Relaxed structures: BN

In strained BN, one B atom in 18 (site 1 of 2) was replaced by Si or Zn. All runs used one cell of 36 atoms, in which the atoms and the lattice normal to the strained plane relaxed.

BN (P3m1), under +1% of biaxial strain in the (0001) plane, relaxed in rev-vdW-DF2 (VASP):
{"group": "P3m1", "cell": {"a": 2.536, "c": 6.479}, "sites": [["B", "1a", 0, 0, 0.0001], ["B", "1c", "2/3", "1/3", 0.4999], ["N", "1b", "1/3", "2/3", 0.4999], ["N", "1c", "2/3", "1/3", 0.0001]]}

BN (P3m1), under +1% of biaxial strain in the (0001) plane, relaxed in r2SCAN+rVV10 (VASP):
{"group": "P3m1", "cell": {"a": 2.536, "c": 6.48}, "sites": [["B", "1a", 0, 0, 0.9999], ["B", "1c", "2/3", "1/3", 0.5001], ["N", "1b", "1/3", "2/3", 0.5001], ["N", "1c", "2/3", "1/3", 0.9999]]}

Si substituting for B (site 1 of 2) in BN (P3m1), under +1% of biaxial strain in the (0001) plane, 1 in 18, spin-polarized, relaxed in rev-vdW-DF2 (VASP):
{"group": "R3m", "cell": {"a": 7.607, "c": 20.362}, "sites": [["B", "3a", 0, 0, 0.3364], ["B", "3a", 0, 0, 0.676], ["B", "9b", 0.2219, 0.1109, 0.1637], ["B", "9b", 0.2221, 0.4443, 0.4964], ["B", "9b", 0.2222, 0.4444, 0.1649], ["B", "18c", 0.0043, 0.3343, 0.3384], ["N", "9b", 0.1106, 0.5553, 0.4956], ["N", "9b", 0.111, 0.5555, 0.8312], ["N", "9b", 0.1111, 0.5555, 0.1649], ["N", "9b", 0.2139, 0.4278, 0.6673], ["N", "9b", 0.2218, 0.1109, 0.676], ["N", "9b", 0.2221, 0.1111, 0.3364], ["Si", "3a", 0, 0, 0.9684]]}

Zn substituting for B (site 1 of 2) in BN (P3m1), under +1% of biaxial strain in the (0001) plane, 1 in 18, spin-polarized, relaxed in rev-vdW-DF2 (VASP):
{"group": "R3m", "cell": {"a": 7.607, "c": 19.655}, "sites": [["B", "3a", 0, 0, 0.3376], ["B", "3a", 0, 0, 0.6759], ["B", "9b", 0.221, 0.1105, 0.1668], ["B", "9b", 0.2212, 0.4424, 0.4976], ["B", "9b", 0.2222, 0.4444, 0.1657], ["B", "18c", 0.0028, 0.3339, 0.3374], ["N", "9b", 0.1109, 0.2218, 0.4986], ["N", "9b", 0.111, 0.222, 0.833], ["N", "9b", 0.1111, 0.5555, 0.8337], ["N", "9b", 0.2099, 0.4199, 0.6626], ["N", "9b", 0.2215, 0.1108, 0.337], ["N", "9b", 0.2216, 0.1108, 0.6765], ["Zn", "3a", 0, 0, 0.9474]]}

Zn substituting for B (site 1 of 2) in BN (P3m1), under +1% of biaxial strain in the (0001) plane, 1 in 18, spin-polarized, relaxed in r2SCAN+rVV10 (VASP):
{"group": "R3m", "cell": {"a": 7.607, "c": 19.564}, "sites": [["B", "3a", 0, 0, 0.3371], ["B", "3a", 0, 0, 0.6748], ["B", "9b", 0.2209, 0.1105, 0.1672], ["B", "9b", 0.2211, 0.4423, 0.4981], ["B", "9b", 0.2222, 0.4444, 0.1659], ["B", "18c", 0.0029, 0.334, 0.337], ["N", "9b", 0.1109, 0.2218, 0.4988], ["N", "9b", 0.1109, 0.2219, 0.8337], ["N", "9b", 0.1111, 0.5555, 0.834], ["N", "9b", 0.2099, 0.4197, 0.6628], ["N", "9b", 0.2215, 0.1108, 0.6755], ["N", "9b", 0.2216, 0.1108, 0.3367], ["Zn", "3a", 0, 0, 0.9482]]}
